Relaxed structures: TiN

Biaxial strain was applied to TiN in the (111) plane. Positive strain is tensile. The atoms and the rest of the lattice relaxed, so that the only stress is the imposed one.

TiN (Fm-3m), relaxed in SCAN+rVV10 (VASP):
{"group": "Fm-3m", "cell": {"a": 4.229}, "sites": [["N", "4b", 0, 0, 0.5], ["Ti", "4a", 0, 0, 0]]}

TiN (Fm-3m), -2% biaxial strain in the (111) plane, relaxed in r2SCAN (our DFT code):
{"group": "R-3m", "cell": {"a": 2.933, "c": 7.428}, "sites": [["N", "3b", 0, 0, 0.5], ["Ti", "3a", 0, 0, 0]]}

TiN (Fm-3m), -2% biaxial strain in the (111) plane, relaxed in PBEsol (VASP):
{"group": "R-3m", "cell": {"a": 2.915, "c": 7.388}, "sites": [["N", "3b", 0, 0, 0.5], ["Ti", "3a", 0, 0, 0]]}

TiN (Fm-3m), -2% biaxial strain in the (111) plane, relaxed in LDA (our DFT code):
{"group": "R-3m", "cell": {"a": 2.891, "c": 7.329}, "sites": [["N", "3b", 0, 0, 0.5], ["Ti", "3a", 0, 0, 0]]}

TiN (Fm-3m), -2% biaxial strain in the (111) plane, relaxed in SCAN+rVV10 (VASP):
{"group": "R-3m", "cell": {"a": 2.931, "c": 7.418}, "sites": [["N", "3b", 0, 0, 0.5], ["Ti", "3a", 0, 0, 0]]}

TiN (Fm-3m), -2% biaxial strain in the (111) plane, relaxed in LAK (VASP):
{"group": "R-3m", "cell": {"a": 2.965, "c": 7.516}, "sites": [["N", "3b", 0, 0, 0.5], ["Ti", "3a", 0, 0, 0]]}

TiN (Fm-3m), -2% biaxial strain in the (111) plane, relaxed in HSE06 (our DFT code):
{"group": "R-3m", "cell": {"a": 2.915, "c": 7.383}, "sites": [["N", "3b", 0, 0, 0.5], ["Ti", "3a", 0, 0, 0]]}

TiN (Fm-3m), -1% biaxial strain in the (111) plane, relaxed in r2SCAN (our DFT code):
{"group": "R-3m", "cell": {"a": 2.963, "c": 7.38}, "sites": [["N", "3b", 0, 0, 0.5], ["Ti", "3a", 0, 0, 0]]}

TiN (Fm-3m), -1% biaxial strain in the (111) plane, relaxed in PBEsol (VASP):
{"group": "R-3m", "cell": {"a": 2.945, "c": 7.337}, "sites": [["N", "3b", 0, 0, 0.5], ["Ti", "3a", 0, 0, 0]]}

TiN (Fm-3m), -1% biaxial strain in the (111) plane, relaxed in LDA (our DFT code):
{"group": "R-3m", "cell": {"a": 2.92, "c": 7.277}, "sites": [["N", "3b", 0, 0, 0.5], ["Ti", "3a", 0, 0, 0]]}

TiN (Fm-3m), -1% biaxial strain in the (111) plane, relaxed in SCAN+rVV10 (VASP):
{"group": "R-3m", "cell": {"a": 2.96, "c": 7.371}, "sites": [["N", "3b", 0, 0, 0.5], ["Ti", "3a", 0, 0, 0]]}

TiN (Fm-3m), -1% biaxial strain in the (111) plane, relaxed in LAK (VASP):
{"group": "R-3m", "cell": {"a": 2.995, "c": 7.462}, "sites": [["N", "3b", 0, 0, 0.5], ["Ti", "3a", 0, 0, 0]]}

TiN (Fm-3m), -1% biaxial strain in the (111) plane, relaxed in HSE06 (our DFT code):
{"group": "R-3m", "cell": {"a": 2.945, "c": 7.333}, "sites": [["N", "3b", 0, 0, 0.5], ["Ti", "3a", 0, 0, 0]]}

TiN (Fm-3m), +1% biaxial strain in the (111) plane, relaxed in r2SCAN (our DFT code):
{"group": "R-3m", "cell": {"a": 3.023, "c": 7.284}, "sites": [["N", "3b", 0, 0, 0.5], ["Ti", "3a", 0, 0, 0]]}

TiN (Fm-3m), +1% biaxial strain in the (111) plane, relaxed in PBEsol (VASP):
{"group": "R-3m", "cell": {"a": 3.004, "c": 7.236}, "sites": [["N", "3b", 0, 0, 0.5], ["Ti", "3a", 0, 0, 0]]}

TiN (Fm-3m), +1% biaxial strain in the (111) plane, relaxed in LDA (our DFT code):
{"group": "R-3m", "cell": {"a": 2.979, "c": 7.174}, "sites": [["N", "3b", 0, 0, 0.5], ["Ti", "3a", 0, 0, 0]]}

TiN (Fm-3m), +1% biaxial strain in the (111) plane, relaxed in SCAN+rVV10 (VASP):
{"group": "R-3m", "cell": {"a": 3.02, "c": 7.281}, "sites": [["N", "3b", 0, 0, 0.5], ["Ti", "3a", 0, 0, 0]]}

TiN (Fm-3m), +1% biaxial strain in the (111) plane, relaxed in LAK (VASP):
{"group": "R-3m", "cell": {"a": 3.055, "c": 7.361}, "sites": [["N", "3b", 0, 0, 0.5], ["Ti", "3a", 0, 0, 0]]}

TiN (Fm-3m), +1% biaxial strain in the (111) plane, relaxed in HSE06 (our DFT code):
{"group": "R-3m", "cell": {"a": 3.004, "c": 7.241}, "sites": [["N", "3b", 0, 0, 0.5], ["Ti", "3a", 0, 0, 0]]}

TiN (Fm-3m), +2% biaxial strain in the (111) plane, relaxed in r2SCAN (our DFT code):
{"group": "R-3m", "cell": {"a": 3.053, "c": 7.238}, "sites": [["N", "3b", 0, 0, 0.5], ["Ti", "3a", 0, 0, 0]]}

TiN (Fm-3m), +2% biaxial strain in the (111) plane, relaxed in PBEsol (VASP):
{"group": "R-3m", "cell": {"a": 3.034, "c": 7.187}, "sites": [["N", "3b", 0, 0, 0.5], ["Ti", "3a", 0, 0, 0]]}

TiN (Fm-3m), +2% biaxial strain in the (111) plane, relaxed in LDA (our DFT code):
{"group": "R-3m", "cell": {"a": 3.009, "c": 7.125}, "sites": [["N", "3b", 0, 0, 0.5], ["Ti", "3a", 0, 0, 0]]}

TiN (Fm-3m), +2% biaxial strain in the (111) plane, relaxed in SCAN+rVV10 (VASP):
{"group": "R-3m", "cell": {"a": 3.05, "c": 7.235}, "sites": [["N", "3b", 0, 0, 0.5], ["Ti", "3a", 0, 0, 0]]}

TiN (Fm-3m), +2% biaxial strain in the (111) plane, relaxed in LAK (VASP):
{"group": "R-3m", "cell": {"a": 3.086, "c": 7.309}, "sites": [["N", "3b", 0, 0, 0.5], ["Ti", "3a", 0, 0, 0]]}

TiN (Fm-3m), +2% biaxial strain in the (111) plane, relaxed in HSE06 (our DFT code):
{"group": "R-3m", "cell": {"a": 3.034, "c": 7.196}, "sites": [["N", "3b", 0, 0, 0.5], ["Ti", "3a", 0, 0, 0]]}

TiN (Fm-3m), +2% biaxial strain in the (111) plane, other dimensions held, relaxed in r2SCAN (our DFT code):
{"group": "R-3m", "cell": {"a": 3.053, "c": 7.331}, "sites": [["N", "3b", 0, 0, 0.5], ["Ti", "3a", 0, 0, 0]]}

TiN (Fm-3m), +2% biaxial strain in the (111) plane, other dimensions held, relaxed in PBEsol (VASP):
{"group": "R-3m", "cell": {"a": 3.034, "c": 7.285}, "sites": [["N", "3b", 0, 0, 0.5], ["Ti", "3a", 0, 0, 0]]}

TiN (Fm-3m), +2% biaxial strain in the (111) plane, other dimensions held, relaxed in LDA (our DFT code):
{"group": "R-3m", "cell": {"a": 3.009, "c": 7.225}, "sites": [["N", "3b", 0, 0, 0.5], ["Ti", "3a", 0, 0, 0]]}

TiN (Fm-3m), +2% biaxial strain in the (111) plane, other dimensions held, relaxed in SCAN+rVV10 (VASP):
{"group": "R-3m", "cell": {"a": 3.05, "c": 7.325}, "sites": [["N", "3b", 0, 0, 0.5], ["Ti", "3a", 0, 0, 0]]}

TiN (Fm-3m), +2% biaxial strain in the (111) plane, other dimensions held, relaxed in LAK (VASP):
{"group": "R-3m", "cell": {"a": 3.086, "c": 7.41}, "sites": [["N", "3b", 0, 0, 0.5], ["Ti", "3a", 0, 0, 0]]}

TiN (Fm-3m), +2% biaxial strain in the (111) plane, other dimensions held, relaxed in HSE06 (our DFT code):
{"group": "R-3m", "cell": {"a": 3.034, "c": 7.286}, "sites": [["N", "3b", 0, 0, 0.5], ["Ti", "3a", 0, 0, 0]]}
